Relaxed structures: LaYO3

Films of LaYO3 with (10-11) faces were cut to different thicknesses. Each has the bulk's composition, and bare surfaces. Indices refer to the conventional cell of the ordered crystal (P6/mmm). On the hexagonal axes of the simpler crystal in which Y and La aren't told apart, (10-11) is of the type {20-21}. The in-plane lattice was held at the bulk's, and all atoms relaxed.

LaYO3 (P6/mmm), relaxed in HSE06:
{"group": "P6/mmm", "cell": {"a": 6.112, "c": 6.314}, "sites": [["La", "2d", "1/3", "2/3", 0.5], ["O", "6i", 0, 0.5, 0.2362], ["Y", "2c", "1/3", "2/3", 0]]}

The (10-11) surface of LaYO3 (P6/mmm), 4.0 Å film, relaxed in HSE06:
10
Lattice="6.1129 0 0 -3.0564 8.2404 0 0 0 15.6931" pbc="T T F"
La 0 4.539 6.592
O 1.412 2.738 6.891
O 4.701 2.738 6.891
O 0 7.051 6.965
Y 3.056 1.346 7.189
Y 0 2.045 8.505
O 0 4.58 8.728
O 1.645 0.653 8.802
O 4.468 0.653 8.802
La 0 7.093 9.101

The (10-11) surface of LaYO3 (P6/mmm), 4.0 Å film, relaxed in PBEsol:
10
Lattice="6.0807 0 0 -3.0404 8.2089 0 0 0 15.6931" pbc="T T F"
La 0 4.529 6.585
O 1.403 2.735 6.903
O 4.678 2.735 6.903
O 0 7.019 6.97
Y 3.04 1.322 7.185
Y 0 2.056 8.509
O 0 4.568 8.723
O 1.638 0.644 8.79
O 4.443 0.644 8.79
La 0 7.058 9.108

The (10-11) surface of LaYO3 (P6/mmm), 4.0 Å film, relaxed in r2SCAN:
10
Lattice="6.1275 0 0 -3.0637 8.2661 0 0 0 15.6931" pbc="T T F"
La 0 4.552 6.579
O 1.415 2.745 6.887
O 4.713 2.745 6.887
O 0 7.086 6.969
Y 3.064 1.339 7.182
Y 0 2.062 8.511
O 0 4.582 8.724
O 1.649 0.657 8.806
O 4.478 0.657 8.806
La 0 7.116 9.114

The (10-11) surface of LaYO3 (P6/mmm), 8.1 Å film, relaxed in HSE06:
20
Lattice="6.1129 0 0 -3.0564 8.2404 0 0 0 19.7328" pbc="T T F"
La 0 4.554 6.527
O 0 6.836 6.846
O 1.457 2.794 6.939
O 4.656 2.794 6.939
Y 3.056 1.388 7.265
Y 0 2.208 8.577
O 1.576 0.611 8.833
O 4.537 0.611 8.833
O 0 4.506 8.815
La 0 6.98 9.095
La 3.056 8.042 10.638
O 0 2.277 10.917
O -1.576 6.171 10.9
O 1.576 6.171 10.9
Y 0 4.574 11.156
Y 3.056 5.394 12.467
O -1.457 3.988 12.794
O 1.457 3.988 12.794
O 3.056 8.187 12.887
La 0 2.228 13.206

The (10-11) surface of LaYO3 (P6/mmm), 8.1 Å film, relaxed in PBEsol:
20
Lattice="6.0807 0 0 -3.0404 8.2089 0 0 0 19.7328" pbc="T T F"
La 0 4.545 6.535
O 0 6.831 6.863
O 1.448 2.789 6.951
O 4.633 2.789 6.951
Y 3.04 1.358 7.263
Y 0 2.206 8.579
O 1.571 0.61 8.833
O 4.51 0.61 8.833
O 0 4.495 8.816
La 0 6.951 9.112
La 3.04 8.014 10.621
O 0 2.261 10.916
O -1.571 6.146 10.9
O 1.571 6.146 10.9
Y 0 4.55 11.154
Y 3.04 5.398 12.47
O -1.447 3.968 12.782
O 1.448 3.968 12.782
O 3.04 8.134 12.87
La 0 2.211 13.198

The (10-11) surface of LaYO3 (P6/mmm), 8.1 Å film, relaxed in r2SCAN:
20
Lattice="6.1275 0 0 -3.0637 8.2661 0 0 0 19.7328" pbc="T T F"
La 0 4.576 6.514
O 0 6.883 6.841
O 1.459 2.806 6.929
O 4.668 2.806 6.929
Y 3.064 1.378 7.247
Y 0 2.22 8.571
O 1.581 0.618 8.826
O 4.547 0.618 8.826
O 0 4.522 8.813
La 0 7.004 9.102
La 3.064 8.066 10.631
O 0 2.282 10.92
O -1.581 6.186 10.907
O 1.581 6.186 10.907
Y 0 4.584 11.162
Y 3.064 5.425 12.485
O -1.459 3.998 12.804
O 1.459 3.998 12.804
O 3.064 8.186 12.892
La 0 2.228 13.219

The (10-11) surface of LaYO3 (P6/mmm), 12.1 Å film, relaxed in HSE06:
30
Lattice="6.1129 0 0 -3.0564 8.2404 0 0 0 23.7725" pbc="T T F"
La 0 4.558 6.518
O 0 6.819 6.829
O 1.464 2.796 6.933
O 4.649 2.796 6.933
Y 3.056 1.377 7.255
Y 0 2.224 8.563
O 1.564 0.587 8.81
O 4.549 0.587 8.81
O 0 4.511 8.828
La 0 6.954 9.099
La 3.056 8.037 10.553
O 0 2.257 10.856
O -1.546 6.202 10.909
O 1.546 6.202 10.909
Y 0 4.557 11.203
Y 3.056 5.616 12.57
O 1.51 3.972 12.863
O 4.602 3.972 12.863
O 3.056 7.917 12.917
La 0 2.137 13.22
La 3.056 3.219 14.673
O 3.056 5.663 14.944
O 1.564 1.346 14.962
O 4.549 1.346 14.962
Y 3.056 7.95 15.21
Y 3.056 0.557 16.517
O -1.592 7.378 16.839
O 1.592 7.378 16.839
O 3.056 3.355 16.943
La 3.056 5.616 17.254

The (10-11) surface of LaYO3 (P6/mmm), 12.1 Å film, relaxed in PBEsol:
30
Lattice="6.0807 0 0 -3.0404 8.2089 0 0 0 23.7725" pbc="T T F"
La 0 4.554 6.537
O 0 6.821 6.855
O 1.456 2.795 6.953
O 4.625 2.795 6.953
Y 3.04 1.352 7.26
Y 0 2.224 8.571
O 1.558 0.592 8.82
O 4.522 0.592 8.82
O 0 4.504 8.838
La 0 6.932 9.124
La 3.04 8.014 10.553
O 0 2.251 10.86
O -1.54 6.18 10.917
O 1.54 6.18 10.917
Y 0 4.536 11.206
Y 3.04 5.599 12.566
O 1.5 3.954 12.856
O 4.581 3.954 12.856
O 3.04 7.884 12.913
La 0 2.12 13.219
La 3.04 3.202 14.649
O 3.04 5.63 14.934
O 1.558 1.334 14.952
O 4.522 1.334 14.952
Y 3.04 7.911 15.201
Y 3.04 0.574 16.513
O -1.585 7.34 16.82
O 1.585 7.34 16.82
O 3.04 3.314 16.918
La 3.04 5.58 17.236

The (10-11) surface of LaYO3 (P6/mmm), 12.1 Å film, relaxed in r2SCAN:
30
Lattice="6.1275 0 0 -3.0637 8.2661 0 0 0 23.7725" pbc="T T F"
La 0 4.585 6.5
O 0 6.871 6.818
O 1.467 2.811 6.917
O 4.66 2.811 6.917
Y 3.064 1.371 7.231
Y 0 2.239 8.55
O 1.568 0.598 8.799
O 4.559 0.598 8.799
O 0 4.532 8.819
La 0 6.983 9.1
La 3.064 8.067 10.546
O 0 2.269 10.849
O -1.551 6.221 10.911
O 1.551 6.221 10.911
Y 0 4.57 11.201
Y 3.064 5.636 12.572
O 1.513 3.984 12.862
O 4.615 3.984 12.862
O 3.064 7.936 12.923
La 0 2.139 13.226
La 3.064 3.222 14.672
O 1.568 1.341 14.974
O 4.559 1.341 14.974
O 3.064 5.674 14.954
Y 3.064 7.967 15.223
Y 3.064 0.568 16.541
O -1.596 7.394 16.856
O 1.596 7.394 16.856
O 3.064 3.335 16.954
La 3.064 5.62 17.272

The (10-11) surface of LaYO3 (P6/mmm), 16.2 Å film, relaxed in HSE06:
40
Lattice="6.1129 0 0 -3.0564 8.2404 0 0 0 27.8122" pbc="T T F"
La 0 4.555 6.511
O 0 6.813 6.822
O 1.465 2.79 6.924
O 4.648 2.79 6.924
Y 3.056 1.37 7.248
Y 0 2.218 8.551
O 1.563 0.58 8.803
O 4.55 0.58 8.803
O 0 4.505 8.823
La 0 6.949 9.097
La 3.056 8.042 10.547
O 0 2.246 10.84
O -1.541 6.206 10.905
O 1.541 6.206 10.905
Y 0 4.54 11.193
Y 3.056 5.634 12.557
O 1.521 3.949 12.839
O 4.591 3.949 12.839
O 3.056 7.922 12.937
La 0 2.109 13.226
La 3.056 3.215 14.586
O 3.056 5.643 14.875
O 1.535 1.375 14.973
O 4.578 1.375 14.973
Y 3.056 7.931 15.255
Y 3.056 0.784 16.619
O -1.541 7.359 16.907
O 1.541 7.359 16.907
O 3.056 3.078 16.972
La 3.056 5.523 17.265
La 0 6.616 18.715
O 3.056 0.82 18.989
O -1.494 4.744 19.009
O 1.494 4.744 19.009
Y 3.056 3.106 19.261
Y 0 3.955 20.565
O 1.591 2.534 20.888
O 4.521 2.534 20.888
O 0 6.752 20.99
La 3.056 0.769 21.301

The (10-11) surface of LaYO3 (P6/mmm), 16.2 Å film, relaxed in PBEsol:
40
Lattice="6.0807 0 0 -3.0404 8.2089 0 0 0 27.8122" pbc="T T F"
La 0 4.556 6.537
O 0 6.82 6.855
O 1.457 2.795 6.952
O 4.624 2.795 6.952
Y 3.04 1.351 7.26
Y 0 2.223 8.568
O 1.557 0.59 8.821
O 4.524 0.59 8.821
O 0 4.503 8.841
La 0 6.932 9.127
La 3.04 8.024 10.557
O 0 2.246 10.853
O -1.534 6.189 10.92
O 1.534 6.189 10.92
Y 0 4.525 11.204
Y 3.04 5.618 12.561
O 1.512 3.937 12.841
O 4.569 3.937 12.841
O 3.04 7.894 12.941
La 0 2.101 13.232
La 3.04 3.204 14.58
O 3.04 5.619 14.871
O 1.529 1.367 14.971
O 4.552 1.367 14.971
Y 3.04 7.895 15.251
Y 3.04 0.779 16.609
O -1.534 7.324 16.892
O 1.534 7.324 16.892
O 3.04 3.058 16.959
La 3.04 5.489 17.255
La 0 6.581 18.685
O 3.04 0.801 18.972
O -1.484 4.714 18.991
O 1.484 4.714 18.991
Y 3.04 3.081 19.244
Y 0 3.953 20.552
O 1.584 2.51 20.86
O 4.497 2.51 20.86
O 0 6.693 20.957
La 3.04 0.748 21.275

The (10-11) surface of LaYO3 (P6/mmm), 16.2 Å film, relaxed in r2SCAN:
40
Lattice="6.1275 0 0 -3.0637 8.2661 0 0 0 27.8122" pbc="T T F"
La 0 4.587 6.487
O 0 6.869 6.805
O 1.468 2.811 6.902
O 4.659 2.811 6.902
Y 3.064 1.37 7.218
Y 0 2.238 8.532
O 1.567 0.596 8.786
O 4.561 0.596 8.786
O 0 4.531 8.809
La 0 6.983 9.091
La 3.064 8.076 10.535
O 0 2.264 10.829
O -1.546 6.23 10.901
O 1.546 6.23 10.901
Y 0 4.559 11.185
Y 3.064 5.656 12.553
O 1.524 3.966 12.833
O 4.603 3.966 12.833
O 3.064 7.947 12.937
La 0 2.117 13.226
La 3.064 3.224 14.586
O 3.064 5.66 14.876
O 1.539 1.375 14.979
O 4.588 1.375 14.979
Y 3.064 7.951 15.259
Y 3.064 0.782 16.627
O -1.546 7.377 16.912
O 1.546 7.377 16.912
O 3.064 3.077 16.983
La 3.064 5.531 17.277
La 0 6.625 18.721
O 3.064 0.81 19.003
O -1.497 4.745 19.027
O 1.497 4.745 19.027
Y 3.064 3.103 19.28
Y 0 3.971 20.594
O 1.595 2.53 20.91
O 4.532 2.53 20.91
O 0 6.738 21.007
La 3.064 0.754 21.325
